Relaxed structures: FeRh2In

In FeRh2In, one Rh atom in 16 was replaced by Cu or Ag. All runs used one cell of 32 atoms, in which the atoms and the lattice relaxed.

FeRh2In (Fm-3m), spin-polarized, relaxed in r2SCAN:
{"group": "Fm-3m", "cell": {"a": 6.206}, "sites": [["Fe", "4a", 0, 0, 0], ["In", "4b", 0, 0, 0.5], ["Rh", "8c", 0.25, 0.25, 0.25]]}

Cu substituting for Rh in FeRh2In (Fm-3m), 1 in 16, spin-polarized, relaxed in r2SCAN:
{"group": "F-43m", "cell": {"a": 12.409}, "sites": [["Cu", "4a", 0, 0, 0], ["Fe", "16e", 0.1249, 0.1249, 0.6249], ["Fe", "16e", 0.1251, 0.1251, 0.1251], ["In", "16e", 0.1234, 0.1234, 0.8766], ["In", "16e", 0.125, 0.125, 0.375], ["Rh", "4b", 0, 0, 0.5], ["Rh", "4c", 0.25, 0.25, 0.25], ["Rh", "4d", 0.25, 0.25, 0.75], ["Rh", "24f", 0, 0, 0.2499], ["Rh", "24g", 0.0008, 0.25, 0.75]]}

Cu substituting for Rh in FeRh2In (Fm-3m), 1 in 16, spin-polarized, relaxed in PBEsol:
{"group": "F-43m", "cell": {"a": 12.316}, "sites": [["Cu", "4a", 0, 0, 0], ["Fe", "16e", 0.125, 0.125, 0.625], ["Fe", "16e", 0.1255, 0.1255, 0.1255], ["In", "16e", 0.1235, 0.1235, 0.8765], ["In", "16e", 0.1252, 0.1252, 0.3748], ["Rh", "4b", 0, 0, 0.5], ["Rh", "4c", 0.25, 0.25, 0.25], ["Rh", "4d", 0.25, 0.25, 0.75], ["Rh", "24f", 0, 0, 0.2499], ["Rh", "24g", 0.0012, 0.25, 0.75]]}

Ag substituting for Rh in FeRh2In (Fm-3m), 1 in 16, spin-polarized, relaxed in r2SCAN:
{"group": "F-43m", "cell": {"a": 12.452}, "sites": [["Ag", "4a", 0, 0, 0], ["Fe", "16e", 0.1244, 0.1244, 0.6244], ["Fe", "16e", 0.1274, 0.1274, 0.1274], ["In", "16e", 0.1246, 0.1246, 0.3754], ["In", "16e", 0.126, 0.126, 0.874], ["Rh", "4b", 0, 0, 0.5], ["Rh", "4c", 0.25, 0.25, 0.25], ["Rh", "4d", 0.25, 0.25, 0.75], ["Rh", "24f", 0, 0, 0.2501], ["Rh", "24g", 0, 0.25, 0.25]]}

Ag substituting for Rh in FeRh2In (Fm-3m), 1 in 16, spin-polarized, relaxed in PBEsol:
{"group": "F-43m", "cell": {"a": 12.358}, "sites": [["Ag", "4a", 0, 0, 0], ["Fe", "16e", 0.1245, 0.1245, 0.6245], ["Fe", "16e", 0.1281, 0.1281, 0.1281], ["In", "16e", 0.1248, 0.1248, 0.3752], ["In", "16e", 0.126, 0.126, 0.874], ["Rh", "4b", 0, 0, 0.5], ["Rh", "4c", 0.25, 0.25, 0.25], ["Rh", "4d", 0.25, 0.25, 0.75], ["Rh", "24f", 0, 0, 0.2499], ["Rh", "24g", 0.0004, 0.25, 0.75]]}
